Relaxed structures: Pd3CoSe2Te2

Biaxial strain was applied to Pd3CoSe2Te2 in the (0001) plane. Positive strain is tensile. The atoms and the rest of the lattice relaxed, so that the only stress is the imposed one.

Pd3CoSe2Te2 (P3m1), -1.2% biaxial strain in the (0001) plane, relaxed in PBE (VASP):
{"group": "P3m1", "cell": {"a": 3.929, "c": 11.508}, "sites": [["Co", "1a", 0, 0, 0.2538], ["Pd", "1a", 0, 0, 0.0072], ["Pd", "1a", 0, 0, 0.49], ["Pd", "1a", 0, 0, 0.7548], ["Se", "1c", "2/3", "1/3", 0.3495], ["Se", "1c", "2/3", "1/3", 0.8776], ["Te", "1b", "1/3", "2/3", 0.1449], ["Te", "1b", "1/3", "2/3", 0.6221]]}

Pd3CoSe2Te2 (P3m1), +1.2% biaxial strain in the (0001) plane, relaxed in PBE (VASP):
{"group": "P3m1", "cell": {"a": 4.024, "c": 11.179}, "sites": [["Co", "1a", 0, 0, 0.2535], ["Pd", "1a", 0, 0, 0.0077], ["Pd", "1a", 0, 0, 0.4914], ["Pd", "1a", 0, 0, 0.7538], ["Se", "1c", "2/3", "1/3", 0.3501], ["Se", "1c", "2/3", "1/3", 0.8763], ["Te", "1b", "1/3", "2/3", 0.1447], ["Te", "1b", "1/3", "2/3", 0.6224]]}

Pd3CoSe2Te2 (P3m1), +2.4% biaxial strain in the (0001) plane, relaxed in PBE (VASP):
{"group": "P3m1", "cell": {"a": 4.072, "c": 11.044}, "sites": [["Co", "1a", 0, 0, 0.2535], ["Pd", "1a", 0, 0, 0.008], ["Pd", "1a", 0, 0, 0.4919], ["Pd", "1a", 0, 0, 0.7534], ["Se", "1c", "2/3", "1/3", 0.3504], ["Se", "1c", "2/3", "1/3", 0.8757], ["Te", "1b", "1/3", "2/3", 0.1446], ["Te", "1b", "1/3", "2/3", 0.6225]]}

Pd3CoSe2Te2 (P3m1), +2.4% biaxial strain in the (0001) plane, other dimensions held, relaxed in PBE (VASP):
{"group": "P3m1", "cell": {"a": 4.072, "c": 11.333}, "sites": [["Co", "1a", 0, 0, 0.2535], ["Pd", "1a", 0, 0, 0.0083], ["Pd", "1a", 0, 0, 0.4922], ["Pd", "1a", 0, 0, 0.7539], ["Se", "1c", "2/3", "1/3", 0.3491], ["Se", "1c", "2/3", "1/3", 0.8755], ["Te", "1b", "1/3", "2/3", 0.1448], ["Te", "1b", "1/3", "2/3", 0.6228]]}
